Relaxed structures: La3PTe2

Films of La3PTe2 with (110) faces were cut to different thicknesses. Each has the bulk's composition, and bare surfaces. Indices refer to the conventional cell of the ordered crystal (I4/mmm). The in-plane lattice was held at the bulk's, and all atoms relaxed.

La3PTe2 (I4/mmm), relaxed in PBEsol:
{"group": "I4/mmm", "cell": {"a": 4.415, "c": 18.863}, "sites": [["La", "2a", 0, 0, 0], ["La", "4e", 0, 0, 0.3485], ["P", "2b", 0, 0, 0.5], ["Te", "4e", 0, 0, 0.172]]}

The (110) surface of La3PTe2 (I4/mmm), 6.3 Å film, relaxed in PBEsol:
12
Lattice="9.9351 -0.0024 0 -1.9608 5.9283 0 0 0 16.1713" pbc="T T F"
Te 0.058 0.019 6.239
Te 1.946 3.932 6.239
P 5.97 1.975 6.603
La 3.218 1.064 6.732
La 8.721 2.885 6.732
La 4.989 4.939 6.735
La 5.97 1.975 9.436
La 2.238 4.029 9.439
La 7.741 5.849 9.439
P 4.989 4.939 9.568
Te 2.926 0.968 9.933
Te -0.922 2.983 9.933

The (110) surface of La3PTe2 (I4/mmm), 9.5 Å film, relaxed in PBEsol:
18
Lattice="9.9351 -0.0024 0 -1.9608 5.9283 0 0 0 19.3426" pbc="T T F"
Te 0.047 0.016 6.326
Te 1.957 3.936 6.326
La 3.251 1.075 6.64
La 8.689 2.874 6.64
P 5.97 1.975 6.679
La 4.989 4.939 6.862
Te 2.889 0.956 9.671
La 5.97 1.975 9.671
Te -0.885 2.996 9.671
La 2.243 4.03 9.671
P 4.989 4.939 9.671
La 7.735 5.847 9.671
La 4.989 4.939 12.481
La 3.251 1.075 12.703
P 5.97 1.975 12.663
La 8.689 2.874 12.703
Te 0.047 0.016 13.017
Te 1.957 3.936 13.017

The (110) surface of La3PTe2 (I4/mmm), 12.7 Å film, relaxed in PBEsol:
24
Lattice="9.9351 -0.0024 0 -1.9608 5.9283 0 0 0 22.5139" pbc="T T F"
Te 0.046 0.015 6.331
Te 1.958 3.936 6.331
La 3.271 1.082 6.681
La 8.669 2.867 6.681
P 5.97 1.975 6.762
La 4.989 4.939 6.944
Te 2.892 0.957 9.714
Te -0.888 2.995 9.714
La 2.254 4.034 9.667
La 7.724 5.843 9.667
La 5.97 1.975 9.781
P 4.989 4.939 9.758
La 4.989 4.939 12.732
Te 0.092 0.031 12.8
La 3.235 1.07 12.847
P 5.97 1.975 12.755
La 8.705 2.879 12.847
Te 1.912 3.921 12.8
La 5.97 1.975 15.57
La 2.29 4.046 15.833
P 4.989 4.939 15.751
La 7.688 5.831 15.833
Te 2.938 0.972 16.182
Te -0.934 2.979 16.182
